Crystal record: PbCd3Se4 (I-42m)

The starting structure is that of CdSe (F-43m), with 1/4 of the Cd replaced by Pb in one ordered arrangement.

How was it computed?
We optimised the atoms and lattice with plane-wave HSE06 in our DFT code, keeping the symmetry. For comparison we relaxed it with r2SCAN (our DFT code) and the machine-learned potential PET-MAD-S 1.6+D3(BJ).

Computing times, on virtual CPUs of a shared AMD EPYC server
Method | k-points | One run
HSE06 (our DFT code) | 5×5×5 | 90 s on 6 CPUs
HSE06 (VASP) | 5×5×5 | not given
r2SCAN (our DFT code) | 5×5×5 | 84 s on 1 CPU
r2SCAN+rVV10 (our DFT code) | 5×5×5 | 55 s on 2 CPUs
PET-MAD-S 1.6+D3(BJ) | n/a | under 1 s on 1 CPU
One run is the wall time to compute the 8-atom cell from scratch, at fixed geometry with those k-points, plus any analysis of its bands, orbitals and charges, which differs between methods.

Spin-orbit coupling is left out of the properties listed below, though the crystal holds Pb.

Where are the atoms?
The crystal is tetragonal (I-42m). Its primitive cell in JSON:
{"lattice_angstrom": [[3.1686, 3.1686, 6.2827], [-3.1686, -3.1686, 6.2827], [3.1686, -3.1686, -6.2827]], "species": ["Se", "Se", "Se", "Se", "Cd", "Cd", "Cd", "Pb"], "fractional": [[0.9029, 0.9029, 0.5384], [0.3645, 0.3645, 0.4616], [0.0971, 0.6355, 0.0], [0.6355, 0.0971, 0.0], [0.0, 0.0, 0.0], [0.25, 0.75, 0.5], [0.75, 0.25, 0.5], [0.5, 0.5, 0.0]]}

What does the calculation predict?
Property | Method and value
Band gap (eV) | HSE06 gives 1.81, r2SCAN gives 1.45
Formation energy (eV/atom) | HSE06 gives −0.649, r2SCAN gives −0.659, PET-MAD-S 1.6+D3(BJ) gives −0.628
Volume per atom (Å³) | HSE06 gives 31.54, r2SCAN gives 31.36, PET-MAD-S 1.6+D3(BJ) gives 30.95
Harmonic-mean electron mass (m_e) | r2SCAN gives 0.507

In HSE06 the gap is indirect; the conduction edge is mainly Cd s and Se p.

What is known of its stability?
At 0 K, PBEsol in our DFT code finds no imaginary vibration at the zone centre, though PET-MAD-S 1.6+D3(BJ) finds almost no stiffness against one strain.